Crystal record: ScVIr6B (F-43m)

ScVIr6B was modelled from ScNbIr6B (F-43m; itself made from Zr2Ir6B by substitution) by replacing Nb by V.

Method
We optimised the atoms and lattice with plane-wave PBE in VASP, keeping the symmetry. For comparison we relaxed it with the machine-learned potential MACE-MPA-0.

Computing times, on virtual CPUs of a shared server
Method | k-points | One run
PBE (VASP) | 8×8×8 | 3 min on 2 CPUs
MACE-MPA-0 | n/a | under 1 s on 1 CPU
One run is the wall time to compute the 9-atom cell from scratch, at fixed geometry with those k-points, plus any analysis of its bands, orbitals and charges, which differs between methods.

The density of states is a broadened average over interpolated bands, and can be 20% or more from the value at the Fermi level itself. Bulk ScVIr6B was computed with parallel spins. At its relaxed geometry under PBE, one antiparallel start ends within 15 meV per magnetic atom, so the true order is left open.

Structure
The crystal is cubic (F-43m). Its primitive cell in POSCAR format:
ScVIr6B
1.0
3.9867 -3.9867 0
3.9867 0 3.9867
0 -3.9867 3.9867
B Sc V Ir
1 1 1 6
Direct
0 0 0
0.75 0.75 0.75
0.25 0.25 0.25
0.7405 0.2595 0.7405
0.7405 0.2595 0.2595
0.2595 0.2595 0.7405
0.2595 0.7405 0.2595
0.2595 0.7405 0.7405
0.7405 0.7405 0.2595

Properties
Property | PBE | MACE-MPA-0
Formation energy (eV/atom) | −0.565 | −0.559
Spin moment per atom (μB) | 0.05 | n/a
Volume per atom (Å³) | 14.08 | 14.01
Bulk modulus (GPa) | n/a | 292
Density of states at E_F (states/eV per atom) | 0.55 | n/a

It has no band gap in PBE, and the states at the Fermi level are mainly Ir d and V d.

Stability
At 0 K, MACE-MPA-0 finds no imaginary vibration in a supercell of 72 atoms.